Computed properties of Mo5Ru3 (P4/mmm)

Mo5Ru3 was derived from Ta5Ru3 (P4/mmm) by replacing Ta by Mo.

How was it computed?
The geometry is from r2SCAN (our DFT code, 500 eV cutoff) under symmetry constraints. Single-point runs followed with the hybrid HSE06 (our DFT code). Values from PBEsol (our DFT code) and the machine-learned potential MACE-MPA-0 follow a separate relaxation.

Computing times, on virtual CPUs of a shared AMD EPYC server
Method | k-points | One run
r2SCAN (our DFT code) | 11×11×3 | 43 s on 1 CPU
r2SCAN (GPAW) | 11×11×3 | not given
PBEsol (our DFT code) | 11×11×3 | 29 s on 1 CPU
TASK (VASP) | 11×11×3 | not given
r2SCAN+SOC (our DFT code) | 11×11×3 | 81 s on 4 CPUs
HSE06 (our DFT code) | 9×9×3 | 50 s on 4 CPUs
HSEsol (our DFT code) | 9×9×3 | 51 s on 4 CPUs
MACE-MPA-0 | n/a | under 1 s on 1 CPU
One run is the wall time to compute the 8-atom cell from scratch, at fixed geometry with those k-points, plus any analysis of its bands, orbitals and charges, which differs between methods.

A machine-learned potential finds that this structure, once disturbed, distorts and gains at least 87 meV per atom. HSE06 tends to make a metal's bands too wide and its moments too large, so a GGA is often nearer to measurement. The density of states is a broadened average over interpolated bands, and can be 20% or more from the value at the Fermi level itself.

Where are the atoms?
data_Mo5Ru3
_symmetry_space_group_name_H-M 'P4/mmm'
_symmetry_Int_Tables_number 123
_cell_length_a 3.132
_cell_length_b 3.132
_cell_length_c 12.29
_cell_angle_alpha 90
_cell_angle_beta 90
_cell_angle_gamma 90
loop_
_atom_site_label
_atom_site_fract_x
_atom_site_fract_y
_atom_site_fract_z
Ru1 0 0 0.5
Ru2 0.5 0.5 0.1196
Mo1 0 0 0
Mo2 0 0 0.2537
Mo3 0.5 0.5 0.3683

What does the calculation predict?
Property | Method and value
Formation energy (eV/atom) | r2SCAN gives 0.237, PBEsol gives 0.250, MACE-MPA-0 gives 0.213
Volume per atom (Å³) | r2SCAN gives 15.07, PBEsol gives 14.78, MACE-MPA-0 gives 15.05
Bulk modulus (GPa) | PBEsol gives 282
Density of states at E_F (states/eV per atom) | r2SCAN gives 1.17, HSE06 gives 0.86, PBEsol gives 1.33
Highest phonon at Γ (cm⁻¹) | PBEsol gives 237, MACE-MPA-0 gives 184

It has no band gap in r2SCAN, and the states at the Fermi level are mainly Mo d and Ru d. It has none in HSE06 or HSEsol either.

What is known of its stability?
At 0 K, PBEsol finds it unstable, with imaginary vibration at the zone centre (down to 78i cm⁻¹). In r2SCAN it is unstable against its elements.